Ag4Cr3MnO8 (C2/m)

The starting structure is that of Li4VCr3O8 (C2/m), with V replaced by Mn, and Li replaced by Ag.

VASP relaxed the atoms and the lattice in PBE+U, with PBE PAW potentials (O, Cr_pv, Mn_pv, Ag), a 520 eV cutoff, Gaussian smearing of 0.05 eV, U = 3.7 eV on Cr d, U = 3.9 eV on Mn d and 4×4×5 k-points along the computed cell's own vectors. r2SCAN was run once at that geometry, with no U, from the same starting spins. Its potential for Cr has the 3p shell in the core. The spins are collinear and spin–orbit coupling is left out, so no moment has an orbital part. An atom's moment is the part within a sphere round it, so the atoms' moments needn't add up to the cell's. In a test, such moments on V to Ni lay typically 0.2 to 0.4 μB from measured ordered moments. In a test, a search of spin orders like the one below ended with antiparallel spins for three in four known antiferromagnets, and with parallel ones for seven in eight ferromagnets.

Computing times, on virtual CPUs of a shared server
Method | k-points | Work | Runs | Total CPU time
PBE+U (VASP) | 4×4×5 | 1 cell of 16 atoms, relaxed | 4 | 66 min
r2SCAN (VASP) | 4×4×5 | 1 cell of 16 atoms, fixed geometry | 1 | 35 min
A total includes any relaxation, mostly from another method's geometry, and further runs for band edges, spin states, other properties or references, whose cells and meshes can differ.

The atoms moved far, or the cell changed much in shape, as it relaxed. So its bonds may not be those of the starting structure. The PBE+U formation energy is against the pure elements, each relaxed by the same method but with no U on Cr or Mn. It includes the fitted corrections of Wang et al. (2021) that the Materials Project uses: −0.687 eV for each O, −1.999 eV for each Cr and −1.668 eV for each Mn. In a test on known compounds, such values lay typically 0.05 eV per atom from measured enthalpies, and over 0.18 in one case of ten. It doesn't show whether the crystal is stable against other compounds.

The crystal is monoclinic, C2/m (No. 12), with a = 12.902 Å, b = 6.081 Å, c = 5.369 Å, β = 105.3°. These and the sites are of the conventional cell, and the computed one has 16 atoms.

Element | Site | Position | Spin moment in PBE+U (μB) | Spin moment in r2SCAN (μB)
O | 4i | 0.5850, 0, 0.4061 | 0.01 | 0.05
O | 4i | 0.0800, 0, 0.3833 | −0.05 | −0.02
O | 8j | 0.4209, 0.2465, 0.1158 | −0.07 | −0.03
Cr | 2a | 0, 0, 0 | 2.99 | 2.94
Cr | 4h | 0, 0.2521, 1/2 | 2.97 | 2.90
Mn | 2b | 0, 1/2, 0 | 3.93 | 3.81
Ag | 4i | 0.2482, 0, 0.4892 | 0.02 | 0.02
Ag | 4e | 1/4, 1/4, 0 | 0.01 | 0.02

Net spin moment of the 16-atom cell: PBE+U gives 13.00 μB, r2SCAN gives 13.00 μB
Formation energy: PBE+U gives −1.618 eV/atom
Volume: PBE+U gives 12.70 Å³ per atom

In PBE+U the state given has parallel spins, and a gap at the computed k-points. Its spins started with sizes of 4 μB on Cr and 5 μB on Mn. The crystal was first relaxed from a start with parallel spins, and two other patterns of signs were then tried at that geometry. The first state is the one given. The nearest other had antiparallel spins that don't cancel, with a net moment of 7.00 μB for this cell, and lay 3 meV per atom of Cr or Mn above it. So small a difference leaves the true order open. The relaxation kept the symmetry of the atoms and their starting spins. Any distortions of under 0.02 Å were then averaged out.